RhIrCu6 (P4/mmm)

This crystal was modelled from RhNiCu6 (P4/mmm) by replacing Ni by Ir.

Our DFT code relaxed the cell in r2SCAN, with our DFT code's soft PAW datasets, plane waves to 500 eV, Gaussian smearing of 0.1 eV. That geometry also served for the hybrid HSE06 (our DFT code).

Computing times, on virtual CPUs of a shared AMD EPYC server
Method | k-points | One run
r2SCAN (our DFT code) | 10×10×5 | 60 s on 1 CPU
MS2 (VASP) | 10×10×5 | not given
HSE06 (our DFT code) | 8×8×4 | 1.9 min on 4 CPUs
HISS (our DFT code) | 8×8×4 | 2.5 min on 4 CPUs
One run is the wall time to compute the 8-atom cell from scratch, at fixed geometry with those k-points, plus any analysis of its bands, orbitals and charges, which differs between methods.

The resistivity is only the part that phonons cause in a perfect, ordered crystal, by the Boltzmann equation with harmonic phonons and no thermal expansion. In tests, half of 74 compounds measured 1.1 to 2 times r2SCAN's value, or 1.2 to 2.1 times PBEsol's, in part from their defects. A quarter measured more, carbides often several times as much, and a few about a third less than was computed. Spin-orbit coupling is left out, and can matter with Ir: in tests with Ta, W, Re, Ir and Pt, leaving it out put the resistivity 4 to 36% low. The mean over directions is the inverse of the mean conductivity, and is near a polycrystal's value. HSE06 tends to make a metal's bands too wide and its moments too large, so a GGA is often nearer to measurement. The density of states is a broadened average over interpolated bands, and can be 20% or more from the value at the Fermi level itself.

The crystal is tetragonal (P4/mmm). Its primitive cell in fractional coordinates:
a, b, c = 3.655, 3.655, 7.296 Å; α, β, γ = 90°, 90°, 90°
Ir 0 0 0
Cu 0.5 0.5 0
Cu 0.5 0.5 0.5
Cu 0 0.5 0.2504
Cu 0 0.5 0.7496
Cu 0.5 0 0.2504
Cu 0.5 0 0.7496
Rh 0 0 0.5

At 0 K, r2SCAN finds no imaginary vibration in a supercell of 256 atoms.

Property | r2SCAN | HSE06
Volume per atom (Å³) | 12.18 | n/a
Resistivity from phonons at 300 K (mean over directions), in μΩ cm | 12.04 | n/a
Density of states at E_F (states/eV per atom) | 0.74 | 0.57

It has no band gap in r2SCAN, and the states at the Fermi level are mainly Cu d, Ir d and Rh d. It has none in HSE06 or HISS either. With 13×13×7 k-points in place of 10×10×5, r2SCAN gives a density of states at E_F of 0.67 states/eV per atom.